Relaxed structures: Sb4S3Te3

In Sb4S3Te3 at 3 GPa, every Sb atom was replaced by Ga, As, In or Bi. Each began in the structure of Sb4S3Te3, and the atoms and the lattice relaxed at 3 GPa within its symmetry.

Sb4S3Te3 (C2/m), at 3 GPa, relaxed in r2SCAN+D3(BJ) (VASP):
{"group": "C2/m", "cell": {"a": 19.801, "b": 4.022, "c": 6.806, "beta": 94.86}, "sites": [["S", "2a", 0, 0, 0], ["S", "4i", 0.1598, 0, 0.3625], ["Sb", "4i", 0.0911, 0.5, 0.1723], ["Sb", "4i", 0.1014, 0, 0.6848], ["Te", "2d", 0, 0.5, 0.5], ["Te", "4i", 0.1943, 0.5, 0.8673]]}

Ga4S3Te3 (C2/m), at 3 GPa, relaxed in r2SCAN+D3(BJ) (VASP):
{"group": "C2/m", "cell": {"a": 18.37, "b": 3.644, "c": 6.667, "beta": 99.6}, "sites": [["Ga", "4i", 0.0884, 0.5, 0.165], ["Ga", "4i", 0.1118, 0, 0.6342], ["S", "2a", 0, 0, 0], ["S", "4i", 0.1604, 0, 0.3426], ["Te", "2d", 0, 0.5, 0.5], ["Te", "4i", 0.1776, 0.5, 0.8788]]}

Ga4S3Te3 (C2/m), at 3 GPa, relaxed in PBE+D3(BJ) (VASP):
{"group": "C2/m", "cell": {"a": 17.901, "b": 3.668, "c": 6.707, "beta": 100.71}, "sites": [["Ga", "4i", 0.0891, 0.5, 0.1727], ["Ga", "4i", 0.1143, 0, 0.6349], ["S", "2a", 0, 0, 0], ["S", "4i", 0.1664, 0, 0.3494], ["Te", "2d", 0, 0.5, 0.5], ["Te", "4i", 0.1811, 0.5, 0.8885]]}

As4S3Te3 (C2/m), at 3 GPa, relaxed in r2SCAN+D3(BJ) (VASP):
{"group": "C2/m", "cell": {"a": 19.039, "b": 3.792, "c": 6.414, "beta": 95.09}, "sites": [["As", "4i", 0.0875, 0.5, 0.1727], ["As", "4i", 0.0996, 0, 0.6745], ["S", "2a", 0, 0, 0], ["S", "4i", 0.1562, 0, 0.3623], ["Te", "2d", 0, 0.5, 0.5], ["Te", "4i", 0.1883, 0.5, 0.8671]]}

As4S3Te3 (C2/m), at 3 GPa, relaxed in PBE+D3(BJ) (VASP):
{"group": "C2/m", "cell": {"a": 18.787, "b": 3.782, "c": 6.388, "beta": 94.84}, "sites": [["As", "4i", 0.0899, 0.5, 0.1729], ["As", "4i", 0.0988, 0, 0.6802], ["S", "2a", 0, 0, 0], ["S", "4i", 0.1586, 0, 0.3628], ["Te", "2d", 0, 0.5, 0.5], ["Te", "4i", 0.1914, 0.5, 0.8656]]}

In4S3Te3 (C2/m), at 3 GPa, relaxed in r2SCAN+D3(BJ) (VASP) (doubtful: the result may have an error that comes from the set-up or the analysis):
{"group": "C2/m", "cell": {"a": 18.778, "b": 3.981, "c": 6.835, "beta": 95.12}, "sites": [["In", "4i", 0.0976, 0.5, 0.1829], ["In", "4i", 0.1014, 0, 0.6842], ["S", "2a", 0, 0, 0], ["S", "4i", 0.1607, 0, 0.3642], ["Te", "2d", 0, 0.5, 0.5], ["Te", "4i", 0.1852, 0.5, 0.8732]]}

In4S3Te3 (C2/m), at 3 GPa, relaxed in PBE+D3(BJ) (VASP) (doubtful: the result may have an error that comes from the set-up or the analysis):
{"group": "C2/m", "cell": {"a": 18.285, "b": 4.018, "c": 6.8, "beta": 95.13}, "sites": [["In", "4i", 0.0999, 0, 0.6948], ["In", "4i", 0.1021, 0.5, 0.189], ["S", "2a", 0, 0, 0], ["S", "4i", 0.1657, 0, 0.3748], ["Te", "2d", 0, 0.5, 0.5], ["Te", "4i", 0.1906, 0.5, 0.8726]]}

Bi4S3Te3 (C2/m), at 3 GPa, relaxed in r2SCAN+D3(BJ) (VASP):
{"group": "C2/m", "cell": {"a": 19.952, "b": 4.131, "c": 7.04, "beta": 94.81}, "sites": [["Bi", "4i", 0.0949, 0.5, 0.1765], ["Bi", "4i", 0.1017, 0, 0.6891], ["S", "2a", 0, 0, 0], ["S", "4i", 0.1634, 0, 0.3651], ["Te", "2d", 0, 0.5, 0.5], ["Te", "4i", 0.1947, 0.5, 0.8701]]}

Bi4S3Te3 (C2/m), at 3 GPa, relaxed in PBE+D3(BJ) (VASP):
{"group": "C2/m", "cell": {"a": 19.667, "b": 4.118, "c": 7.005, "beta": 94.84}, "sites": [["Bi", "4i", 0.0966, 0.5, 0.1761], ["Bi", "4i", 0.1021, 0, 0.692], ["S", "2a", 0, 0, 0], ["S", "4i", 0.1666, 0, 0.3668], ["Te", "2d", 0, 0.5, 0.5], ["Te", "4i", 0.1985, 0.5, 0.8696]]}
